Crystal record: AgAu3Hg4Se3S (P1)

This crystal was built from AuHgS (C2/m) by replacing 25% of the Au by Ag in an ordered pattern, then replacing 75% of the S by Se in an ordered pattern.

How was it computed?
Structure relaxed by PBEsol in the program VASP. Also run on that structure: the hybrid HSE06 (VASP). Relaxed separately: the machine-learned potential PET-MAD-S 1.6.

Computing times, on virtual CPUs of a shared Intel Xeon server
Method | k-points | One run
PBEsol (VASP) | 4×4×4 | 3 min on 2 CPUs
r2SCAN (VASP) | 4×4×4 | 3.2 min on 6 CPUs
r2SCANh (VASP) | 3×3×2 | 5.2 min on 16 CPUs
HSE06 (VASP) | 3×3×2 | 4.9 min on 16 CPUs
PET-MAD-S 1.6 | n/a | under 1 s on 1 CPU
One run is the wall time to compute the 12-atom cell from scratch, at fixed geometry with those k-points, plus any analysis of its bands, orbitals and charges, which differs between methods.

Spin-orbit coupling is left out of the properties listed below, though the crystal holds Hg. The formation energy's elemental references include the S8 molecule.

Where are the atoms?
data_AgAu3Hg4Se3S
_symmetry_space_group_name_H-M 'P1'
_symmetry_Int_Tables_number 1
_cell_length_a 6.246
_cell_length_b 7.041
_cell_length_c 7.385
_cell_angle_alpha 68.48
_cell_angle_beta 85.96
_cell_angle_gamma 87.49
loop_
_atom_site_label
_atom_site_fract_x
_atom_site_fract_y
_atom_site_fract_z
Se1 0.2895 0.7593 0.0784
Se2 0.793 0.7776 0.5723
S1 0.2221 0.2234 0.4291
Se3 0.7019 0.248 0.9141
Ag1 0.2518 0.9942 0.2605
Au1 0.7426 0.0184 0.7372
Au2 0.2409 0.9991 0.7485
Au3 0.7524 0.0062 0.2395
Hg1 0.9277 0.5879 0.2079
Hg2 0.4146 0.6269 0.6654
Hg3 0.5837 0.3665 0.3468
Hg4 0.0799 0.3926 0.8003

What is known of its stability?
At 0 K, PET-MAD-S 1.6 finds no imaginary vibration in a supercell of 24 atoms.

What does the calculation predict?
Band gap (eV): PBEsol gives 0.30, HSE06 gives 0.95
Formation energy (eV/atom): PBEsol gives −0.059, PET-MAD-S 1.6 gives −0.158
Volume per atom (Å³): PBEsol gives 25.11, PET-MAD-S 1.6 gives 26.38
Bulk modulus (GPa): PET-MAD-S 1.6 gives 31

In PBEsol the gap is direct in this ordered cell.